Relaxed structures: PdInSn

In PdInSn at 4 GPa, every In atom was replaced by Al, Ga or Ag. Each began in the structure of PdInSn, and the atoms and the lattice relaxed at 4 GPa within its symmetry.

PdInSn (P4mm), at 4 GPa, relaxed in r2SCAN (VASP):
{"group": "P4mm", "cell": {"a": 3.191, "c": 11.868}, "sites": [["In", "1a", 0, 0, 0.9584], ["In", "1b", 0.5, 0.5, 0.1602], ["Pd", "1b", 0.5, 0.5, 0.5238], ["Pd", "1b", 0.5, 0.5, 0.8121], ["Sn", "1a", 0, 0, 0.3761], ["Sn", "1a", 0, 0, 0.6694]]}

PdAlSn (P4mm), at 4 GPa, relaxed in r2SCAN (VASP):
{"group": "P4mm", "cell": {"a": 3.015, "c": 11.514}, "sites": [["Al", "1a", 0, 0, 0.9799], ["Al", "1b", 0.5, 0.5, 0.1388], ["Pd", "1b", 0.5, 0.5, 0.5098], ["Pd", "1b", 0.5, 0.5, 0.8523], ["Sn", "1a", 0, 0, 0.3427], ["Sn", "1a", 0, 0, 0.6764]]}

PdAlSn (P4mm), at 4 GPa, relaxed in PBEsol (VASP):
{"group": "P4mm", "cell": {"a": 3.023, "c": 11.34}, "sites": [["Al", "1a", 0, 0, 0.9774], ["Al", "1b", 0.5, 0.5, 0.1403], ["Pd", "1b", 0.5, 0.5, 0.5114], ["Pd", "1b", 0.5, 0.5, 0.8495], ["Sn", "1a", 0, 0, 0.3453], ["Sn", "1a", 0, 0, 0.6761]]}

PdGaSn (P4mm), at 4 GPa, relaxed in r2SCAN (VASP):
{"group": "P4mm", "cell": {"a": 3.083, "c": 11.319}, "sites": [["Ga", "1a", 0, 0, 0.9756], ["Ga", "1b", 0.5, 0.5, 0.1375], ["Pd", "1b", 0.5, 0.5, 0.5164], ["Pd", "1b", 0.5, 0.5, 0.8427], ["Sn", "1a", 0, 0, 0.3505], ["Sn", "1a", 0, 0, 0.6773]]}

PdGaSn (P4mm), at 4 GPa, relaxed in PBEsol (VASP):
{"group": "P4mm", "cell": {"a": 3.092, "c": 11.044}, "sites": [["Ga", "1a", 0, 0, 0.9757], ["Ga", "1b", 0.5, 0.5, 0.1394], ["Pd", "1b", 0.5, 0.5, 0.5162], ["Pd", "1b", 0.5, 0.5, 0.8419], ["Sn", "1a", 0, 0, 0.35], ["Sn", "1a", 0, 0, 0.6769]]}

PdAgSn (P4mm), at 4 GPa, relaxed in r2SCAN (VASP):
{"group": "P4mm", "cell": {"a": 3.381, "c": 9.27}, "sites": [["Ag", "1a", 0, 0, 0.997], ["Ag", "1b", 0.5, 0.5, 0.15], ["Pd", "1b", 0.5, 0.5, 0.5064], ["Pd", "1b", 0.5, 0.5, 0.8264], ["Sn", "1a", 0, 0, 0.3373], ["Sn", "1a", 0, 0, 0.6829]]}

PdAgSn (P4mm), at 4 GPa, relaxed in PBEsol (VASP):
{"group": "P4mm", "cell": {"a": 3.353, "c": 9.169}, "sites": [["Ag", "1a", 0, 0, 0.9975], ["Ag", "1b", 0.5, 0.5, 0.1503], ["Pd", "1b", 0.5, 0.5, 0.5065], ["Pd", "1b", 0.5, 0.5, 0.828], ["Sn", "1a", 0, 0, 0.3349], ["Sn", "1a", 0, 0, 0.6828]]}
